Relaxed structures: Pt2Zn4GaSi

The Ga and Si atoms of Pt2Zn4GaSi were arranged in different patterns on the sites that they share. All patterns used one cell of 24 atoms with 6 of these sites, and the atoms and the lattice relaxed.

Pt2Zn4GaSi (P-62m), relaxed in PBEsol (VASP):
{"group": "P-62m", "cell": {"a": 7.25, "c": 7.979}, "sites": [["Ga", "1b", 0, 0, 0.5], ["Ga", "2c", "1/3", "2/3", 0], ["Pt", "3f", 0, 0.6795, 0], ["Pt", "3g", 0, 0.3457, 0.5], ["Si", "1a", 0, 0, 0], ["Si", "2d", "1/3", "2/3", 0.5], ["Zn", "6i", 0, 0.3371, 0.1716], ["Zn", "6i", 0, 0.6703, 0.3257]]}

Pt2Zn4GaSi (P-6), relaxed in PBEsol (VASP):
{"group": "P-6", "cell": {"a": 7.248, "c": 7.983}, "sites": [["Ga", "1a", 0, 0, 0], ["Ga", "1b", 0, 0, 0.5], ["Ga", "1c", "1/3", "2/3", 0], ["Pt", "3j", 0.3457, 0.3332, 0], ["Pt", "3k", 0.0002, 0.3456, 0.5], ["Si", "1d", "1/3", "2/3", 0.5], ["Si", "1e", "2/3", "1/3", 0], ["Si", "1f", "2/3", "1/3", 0.5], ["Zn", "6l", 0.0033, 0.3337, 0.1718], ["Zn", "6l", 0.3302, 0.3299, 0.3255]]}
